Tetragonal Ti8Mo2NiPd from first principles

This crystal was derived from Ti4MoNi (P4/mmm) by replacing 50% of the Ni by Pt in an ordered pattern, then replacing Pt by Pd.

We optimised the atoms and lattice with plane-wave r2SCAN in our DFT code, keeping the symmetry. We then ran the hybrid HSE06 (our DFT code) on the result. For comparison we relaxed it with PBEsol (our DFT code) and the machine-learned potential PET-OMat-S.

Computing times, on virtual CPUs of a shared AMD EPYC server
Method | k-points | One run
r2SCAN (our DFT code) | 7×7×7 | 1.8 min on 1 CPU
r2SCAN (GPAW) | 7×7×7 | not given
PBEsol (our DFT code) | 7×7×7 | 64 s on 1 CPU
OFR2 (VASP) | 7×7×7 | not given
r2SCAN+rVV10 (our DFT code) | 7×7×7 | 86 s on 1 CPU
HSE06 (our DFT code) | 7×7×7 | 4.5 min on 12 CPUs
PET-OMat-S | n/a | under 1 s on 1 CPU
One run is the wall time to compute the 12-atom cell from scratch, at fixed geometry with those k-points, plus any analysis of its bands, orbitals and charges, which differs between methods.

The properties listed below are for a state with no moment on Ni. HSE06 tends to make a metal's bands too wide and its moments too large, so a GGA is often nearer to measurement. The density of states is a broadened average over interpolated bands, and can be 20% or more from the value at the Fermi level itself.

data_Ti8Mo2NiPd
_symmetry_space_group_name_H-M 'I4/mmm'
_symmetry_Int_Tables_number 139
_cell_length_a 4.442
_cell_length_b 4.442
_cell_length_c 19.071
_cell_angle_alpha 90
_cell_angle_beta 90
_cell_angle_gamma 90
loop_
_atom_site_label
_atom_site_fract_x
_atom_site_fract_y
_atom_site_fract_z
Ti1 0 0.5 0.0795
Ti2 0 0 0.3293
Ti3 0 0 0.1702
Pd1 0 0 0.5
Ni1 0 0 0
Mo1 0 0.5 0.25

At 0 K, PBEsol finds it unstable against strain.

Method | Formation energy (eV/atom) | Volume per atom (Å³) | Density of states within 0.4 eV of E_F (states/eV per atom) | Highest phonon at Γ (cm⁻¹)
r2SCAN | −0.179 | 15.68 | 1.27 | n/a
HSE06 | n/a | n/a | 1.00 | n/a
PBEsol | −0.203 | 15.26 | 1.29 | 284
PET-OMat-S | −0.191 | 15.83 | n/a | 259

It has no band gap in r2SCAN, and the states at the Fermi level are mainly Ti d. It has none in HSE06 either.